Relaxed structures: C8H7NO2

Hydrostatic pressure was applied to C8H7NO2. The atoms and the lattice relaxed at each pressure.

C8H7NO2 (P21), at 0.5 GPa, relaxed in r2SCAN+D3(BJ) (doubtful: two programs disagree under rVV10):
{"group": "P2_1", "cell": {"a": 3.764, "b": 7.007, "c": 12.173, "beta": 95.6}, "sites": [["C", "2a", 0.11, 0.1587, 0.3692], ["C", "2a", 0.1417, 0.9957, 0.9115], ["C", "2a", 0.3064, 0.1214, 0.8363], ["C", "2a", 0.3681, 0.3128, 0.8644], ["C", "2a", 0.392, 0.8675, 0.3083], ["C", "2a", 0.395, 0.0555, 0.7341], ["C", "2a", 0.4559, 0.676, 0.3375], ["C", "2a", 0.4833, 0.9367, 0.2068], ["H", "2a", 0.0847, 0.0633, 0.99], ["H", "2a", 0.1438, 0.2226, 0.2887], ["H", "2a", 0.181, 0.9143, 0.4559], ["H", "2a", 0.295, 0.3631, 0.9432], ["H", "2a", 0.3428, 0.9086, 0.7113], ["H", "2a", 0.3803, 0.6255, 0.4159], ["H", "2a", 0.441, 0.0842, 0.1827], ["N", "2a", 0.2374, 0.9801, 0.3849], ["O", "2a", 0.0422, 0.743, 0.5604], ["O", "2a", 0.0669, 0.8279, 0.8926]]}

C8H7NO2 (P21), at 0.5 GPa, relaxed in rVV10 (doubtful: two programs disagree under rVV10):
{"group": "P2_1", "cell": {"a": 3.772, "b": 7.092, "c": 12.108, "beta": 95.2}, "sites": [["C", "2a", 0.116, 0.1626, 0.3683], ["C", "2a", 0.1423, 0.9914, 0.9118], ["C", "2a", 0.3061, 0.1187, 0.8364], ["C", "2a", 0.3642, 0.3088, 0.8662], ["C", "2a", 0.3933, 0.869, 0.3082], ["C", "2a", 0.3978, 0.0564, 0.7324], ["C", "2a", 0.4531, 0.6789, 0.339], ["C", "2a", 0.4879, 0.9346, 0.2049], ["H", "2a", 0.0822, 0.0568, 0.9915], ["H", "2a", 0.1533, 0.2249, 0.2866], ["H", "2a", 0.1776, 0.9199, 0.4574], ["H", "2a", 0.2898, 0.3561, 0.9465], ["H", "2a", 0.3479, 0.9109, 0.7078], ["H", "2a", 0.3746, 0.6307, 0.4187], ["H", "2a", 0.4493, 0.081, 0.1796], ["N", "2a", 0.2382, 0.9839, 0.385], ["O", "2a", 0.0375, 0.7489, 0.5606], ["O", "2a", 0.0705, 0.8235, 0.8919]]}

C8H7NO2 (P21), at 1 GPa, relaxed in r2SCAN+D3(BJ) (doubtful: two programs disagree under rVV10):
{"group": "P2_1", "cell": {"a": 3.676, "b": 6.99, "c": 12.132, "beta": 95.72}, "sites": [["C", "2a", 0.1171, 0.1632, 0.3692], ["C", "2a", 0.1479, 0.9907, 0.9127], ["C", "2a", 0.3106, 0.1185, 0.837], ["C", "2a", 0.3657, 0.3109, 0.8651], ["C", "2a", 0.3961, 0.869, 0.3087], ["C", "2a", 0.4017, 0.0537, 0.7344], ["C", "2a", 0.4528, 0.6763, 0.3378], ["C", "2a", 0.4897, 0.937, 0.2067], ["H", "2a", 0.0891, 0.0578, 0.9915], ["H", "2a", 0.1401, 0.223, 0.2867], ["H", "2a", 0.1933, 0.9205, 0.4582], ["H", "2a", 0.2897, 0.36, 0.9442], ["H", "2a", 0.3541, 0.906, 0.7118], ["H", "2a", 0.3743, 0.6267, 0.4165], ["H", "2a", 0.4541, 0.0855, 0.1829], ["N", "2a", 0.2473, 0.9845, 0.386], ["O", "2a", 0.027, 0.7518, 0.5594], ["O", "2a", 0.0767, 0.8218, 0.8937]]}

C8H7NO2 (P21), at 1 GPa, relaxed in rVV10 (doubtful: two programs disagree under rVV10):
{"group": "P2_1", "cell": {"a": 3.696, "b": 7.081, "c": 12.049, "beta": 95.43}, "sites": [["C", "2a", 0.1216, 0.1661, 0.3681], ["C", "2a", 0.1477, 0.9874, 0.9127], ["C", "2a", 0.3097, 0.1163, 0.837], ["C", "2a", 0.3614, 0.3072, 0.8668], ["C", "2a", 0.397, 0.8702, 0.3086], ["C", "2a", 0.4043, 0.055, 0.7326], ["C", "2a", 0.4499, 0.6792, 0.3394], ["C", "2a", 0.4942, 0.9349, 0.2049], ["H", "2a", 0.0846, 0.0524, 0.9927], ["H", "2a", 0.1489, 0.2248, 0.2845], ["H", "2a", 0.1887, 0.9252, 0.4595], ["H", "2a", 0.284, 0.3536, 0.9474], ["H", "2a", 0.3587, 0.9088, 0.7082], ["H", "2a", 0.3684, 0.6318, 0.4193], ["H", "2a", 0.4626, 0.0822, 0.1799], ["N", "2a", 0.2471, 0.9876, 0.386], ["O", "2a", 0.0249, 0.7559, 0.5598], ["O", "2a", 0.0803, 0.8185, 0.8929]]}
